Trigonal Zr3TaSe8 from first principles

Zr3TaSe8 was built from Zr3VSe8 (C2/m) by replacing V by Ta.

rVV10: plane-wave DFT (our DFT code), gave the structure
HSE06: hybrid DFT (our DFT code), at the rVV10 geometry
r2SCAN+rVV10: meta-GGA DFT (VASP), relaxed for itself

Computing times, on virtual CPUs of a shared AMD EPYC server
Method | k-points | One run
rVV10 (our DFT code) | 5×5×5 | 46 s on 1 CPU
TM (VASP) | 5×5×5 | not given
r2SCAN+rVV10 (VASP) | 5×5×5 | not given
HSE06 (our DFT code) | 5×5×5 | 1.8 min on 8 CPUs
One run is the wall time to compute the 12-atom cell from scratch, at fixed geometry with those k-points, plus any analysis of its bands, orbitals and charges, which differs between methods.

HSE06 tends to make a metal's bands too wide and its moments too large, so a GGA is often nearer to measurement. The density of states is a broadened average over interpolated bands, and can be 20% or more from the value at the Fermi level itself. The geometry comes from the rVV10 functional, which tends to make lattice constants too large, by up to about 3%.

The crystal is trigonal, R-3m (No. 166, hexagonal axes), with a = 7.486 Å, c = 19.083 Å. Its sites are Ta 3a (0, 0, 0); Se 6c (0, 0, 0.2476), 18h (0.1616, 0.3232, 0.0846); Zr 9e (0, 1/2, 0).

At 0 K, rVV10 finds no imaginary vibration at the zone centre.

Formation energy (eV/atom): rVV10 gives −1.140, r2SCAN+rVV10 gives −1.378
Volume per atom (Å³): rVV10 gives 25.72, r2SCAN+rVV10 gives 25.30
Bulk modulus (GPa): rVV10 gives 36
Density of states within 0.4 eV of E_F (states/eV per atom): rVV10 gives 0.34, HSE06 gives 0.28, r2SCAN+rVV10 gives 0.32
Shear modulus (GPa): rVV10 gives 16
Highest phonon at Γ (cm⁻¹): rVV10 gives 248

It has no band gap in rVV10, and the states at the Fermi level are mainly Zr d and Ta d. It has none in HSE06 either.